Computed properties of La2BiFeO6 (P-6m2)

This crystal was modelled from La2ScAlO6 (P-6m2; itself made from YScO3 by substitution) by replacing Sc by Y, then replacing Y by Bi, then replacing Al by Fe.

We optimised the atoms and lattice with plane-wave PBE in VASP, keeping the symmetry. For comparison we relaxed it with the machine-learned potential MACE-MPA-0.

Computing times, on virtual CPUs of a shared server
Method | k-points | One run
PBE (VASP) | 9×9×3 | 4.8 min on 2 CPUs
TPSS (VASP) | 9×9×3 | 49 min on 2 CPUs
MACE-MPA-0 | n/a | under 1 s on 1 CPU
One run is the wall time to compute the 10-atom cell from scratch, at fixed geometry with those k-points, plus any analysis of its bands, orbitals and charges, which differs between methods.

A machine-learned potential finds that this structure, once disturbed, distorts and gains at least 27 meV per atom. The density of states is a broadened average over interpolated bands, and can be 20% or more from the value at the Fermi level itself. PBE often misses the gap of magnetic compounds like this one. The spins were started parallel, and another order may lie lower.

The crystal is hexagonal (P-6m2). Its primitive cell in extended XYZ format, in Å:
10
Lattice="3.9416 0 0 -1.9708 3.4135 0 0 0 12.1177" pbc="T T T"
O 1.971 1.138 4.242
O 1.971 1.138 7.876
O 0 0 6.059
O 0 0 0
O 0 2.276 2.346
O 0 2.276 9.771
Fe 1.971 1.138 6.059
Bi 0 2.276 0
La 0 0 3.352
La 0 0 8.766

Property | PBE | MACE-MPA-0
Formation energy (eV/atom) | −2.317 | n/a
Spin moment per atom (μB) | 0.42 | n/a
Volume per atom (Å³) | 16.30 | 16.44
Bulk modulus (GPa) | n/a | 121
Density of states at E_F (states/eV per atom) | 0.30 | n/a

It has no band gap in PBE, and the states at the Fermi level are mainly Fe d.

At 0 K, MACE-MPA-0 finds it unstable, with imaginary vibration in a supercell of 40 atoms (down to 59i cm⁻¹).